Relaxed structures: Ta2O5

In Ta2O5, a fraction x of the Ta atoms was replaced by Nb. Every composition used one cell of 21 atoms with 6 of these sites, and the atoms and the lattice relaxed.

Ta2O5 (Cm), relaxed in r2SCAN (VASP):
{"group": "Cm", "cell": {"a": 12.669, "b": 7.003, "c": 7.166, "beta": 121.89}, "sites": [["O", "2a", 0.0597, 0, 0.8812], ["O", "2a", 0.1935, 0, 0.6589], ["O", "2a", 0.2144, 0.5, 0.706], ["O", "2a", 0.2794, 0, 0.2854], ["O", "2a", 0.3321, 0.5, 0.3209], ["O", "2a", 0.4617, 0.5, 0.0791], ["O", "2a", 0.4721, 0, 0.8637], ["O", "4b", 0.1237, 0.3051, 0.2883], ["O", "4b", 0.1633, 0.2918, 0.9645], ["O", "4b", 0.3628, 0.269, 0.6499], ["O", "4b", 0.3644, 0.2006, 0.0305], ["Ta", "2a", 0.2408, 0.5, 0.4721], ["Ta", "2a", 0.2441, 0, 0.9789], ["Ta", "2a", 0.2877, 0.5, 0.0244], ["Ta", "2a", 0.3084, 0, 0.5721], ["Ta", "4b", 0.0141, 0.2361, 0.9851]]}

Ta4Nb2O15 (Cm), relaxed in PBEsol (VASP):
{"group": "Cm", "cell": {"a": 12.621, "b": 6.999, "c": 7.14, "beta": 121.76}, "sites": [["Nb", "2a", 0.2356, 0.5, 0.4676], ["Nb", "2a", 0.2462, 0, 0.9818], ["O", "2a", 0.06, 0, 0.8751], ["O", "2a", 0.1931, 0, 0.6598], ["O", "2a", 0.2155, 0.5, 0.7068], ["O", "2a", 0.2777, 0, 0.284], ["O", "2a", 0.3315, 0.5, 0.3234], ["O", "2a", 0.4636, 0.5, 0.0805], ["O", "2a", 0.4728, 0, 0.8656], ["O", "4b", 0.1223, 0.305, 0.2877], ["O", "4b", 0.1636, 0.2938, 0.9656], ["O", "4b", 0.3637, 0.2677, 0.6521], ["O", "4b", 0.3643, 0.2019, 0.0311], ["Ta", "2a", 0.2897, 0.5, 0.028], ["Ta", "2a", 0.3086, 0, 0.574], ["Ta", "4b", 0.014, 0.2347, 0.9799]]}

Ta2Nb4O15 (Cm), relaxed in PBEsol (VASP):
{"group": "Cm", "cell": {"a": 12.613, "b": 6.986, "c": 7.133, "beta": 121.74}, "sites": [["Nb", "2a", 0.2337, 0.5, 0.47], ["Nb", "2a", 0.2466, 0, 0.9822], ["Nb", "2a", 0.291, 0.5, 0.0318], ["Nb", "2a", 0.3076, 0, 0.5722], ["O", "2a", 0.0594, 0, 0.8729], ["O", "2a", 0.1933, 0, 0.6579], ["O", "2a", 0.213, 0.5, 0.7072], ["O", "2a", 0.2777, 0, 0.2852], ["O", "2a", 0.3303, 0.5, 0.3213], ["O", "2a", 0.4631, 0.5, 0.0793], ["O", "2a", 0.4746, 0, 0.863], ["O", "4b", 0.1222, 0.3046, 0.2879], ["O", "4b", 0.1655, 0.2919, 0.9683], ["O", "4b", 0.3628, 0.2682, 0.6524], ["O", "4b", 0.3657, 0.1989, 0.031], ["Ta", "4b", 0.0138, 0.2352, 0.9785]]}

Nb2O5 (Cm), relaxed in r2SCAN (VASP):
{"group": "Cm", "cell": {"a": 12.685, "b": 7.002, "c": 7.159, "beta": 122.08}, "sites": [["Nb", "2a", 0.2349, 0.5, 0.4739], ["Nb", "2a", 0.2491, 0, 0.9842], ["Nb", "2a", 0.2931, 0.5, 0.0347], ["Nb", "2a", 0.307, 0, 0.572], ["Nb", "4b", 0.017, 0.2354, 0.9798], ["O", "2a", 0.0615, 0, 0.8731], ["O", "2a", 0.1936, 0, 0.6569], ["O", "2a", 0.2116, 0.5, 0.705], ["O", "2a", 0.2769, 0, 0.2843], ["O", "2a", 0.3312, 0.5, 0.3207], ["O", "2a", 0.4635, 0.5, 0.0743], ["O", "2a", 0.4718, 0, 0.866], ["O", "4b", 0.1219, 0.3053, 0.287], ["O", "4b", 0.1632, 0.2963, 0.9664], ["O", "4b", 0.3621, 0.2686, 0.6511], ["O", "4b", 0.3638, 0.2011, 0.0328]]}
